Crystal record: Pb2Pd3Al (R-3m)

Pb2Pd3Al was modelled from Ca2Pd3Ge (R-3m) by replacing Ca by Pb, then replacing Ge by Al.

Method
We optimised the atoms and lattice with plane-wave PBE, keeping the symmetry. For comparison we relaxed it with the machine-learned potential PET-MAD-S 1.6.

Computing times, on virtual CPUs of a shared Intel Xeon (Granite Rapids) server
Method | k-points | One run
PBE | 9×9×9 | 1.8 min on 1 CPU
PET-MAD-S 1.6 | n/a | under 1 s on 1 CPU
One run is the wall time to compute the 6-atom cell from scratch, at fixed geometry with those k-points, plus any analysis of its bands, orbitals and charges, which differs between methods.

A machine-learned potential finds that this structure, once disturbed, distorts and gains at least 19 meV per atom. The density of states is a broadened average over interpolated bands, and can be 20% or more from the value at the Fermi level itself.

Structure
Trigonal, R-3m (No. 166, hexagonal axes), with a = 5.728 Å, c = 12.258 Å
Pb 6c (0, 0, 0.1279)
Al 3b (0, 0, 1/2)
Pd 9e (0, 1/2, 0)

Properties
Formation energy (eV/atom): PBE gives −0.338, PET-MAD-S 1.6 gives −0.348
Volume per atom (Å³): PBE gives 19.35, PET-MAD-S 1.6 gives 18.92
Bulk modulus (GPa): PET-MAD-S 1.6 gives 105
Density of states at E_F (states/eV per atom): PBE gives 0.54

It has no band gap in PBE.

Stability
At 0 K, PET-MAD-S 1.6 finds a vibration that is very soft or unstable.